Relaxed structures: CrGaBr2F

In CrGaBr2F, the spins of the Cr atoms were started parallel, alternating in sign from one plane of Cr to the next, or absent. Indices refer to the conventional cell of the ordered crystal (P4/mmm). The atoms, the lattice and the sizes of the moments relaxed in each state.

CrGaBr2F (P4/mmm), spins alternating (001) planes, relaxed in PBEsol (VASP):
{"group": "P4/mmm", "cell": {"a": 5.247, "c": 3.877}, "sites": [["Br", "2e", 0, 0.5, 0.5], ["Cr", "1d", 0.5, 0.5, 0.5], ["F", "1c", 0.5, 0.5, 0], ["Ga", "1a", 0, 0, 0]]}

CrGaBr2F (started in P4/mmm), spins alternating (100) planes, relaxed in PBEsol (VASP):
{"group": "Pmmm", "cell": {"a": 3.895, "b": 5.227, "c": 5.269}, "sites": [["Br", "1d", 0.5, 0, 0.5], ["Br", "1f", 0.5, 0.5, 0], ["Cr", "1h", 0.5, 0.5, 0.5], ["F", "1g", 0, 0.5, 0.5], ["Ga", "1a", 0, 0, 0]]}

CrGaBr2F (P4/mmm), spins alternating (110) planes, relaxed in PBEsol (VASP):
{"group": "P4/mmm", "cell": {"a": 5.262, "c": 3.877}, "sites": [["Br", "2e", 0, 0.5, 0.5], ["Cr", "1d", 0.5, 0.5, 0.5], ["F", "1c", 0.5, 0.5, 0], ["Ga", "1a", 0, 0, 0]]}

CrGaBr2F (P4/mmm), no spin, relaxed in PBEsol (VASP):
{"group": "P4/mmm", "cell": {"a": 5.087, "c": 3.765}, "sites": [["Br", "2e", 0, 0.5, 0.5], ["Cr", "1d", 0.5, 0.5, 0.5], ["F", "1c", 0.5, 0.5, 0], ["Ga", "1a", 0, 0, 0]]}
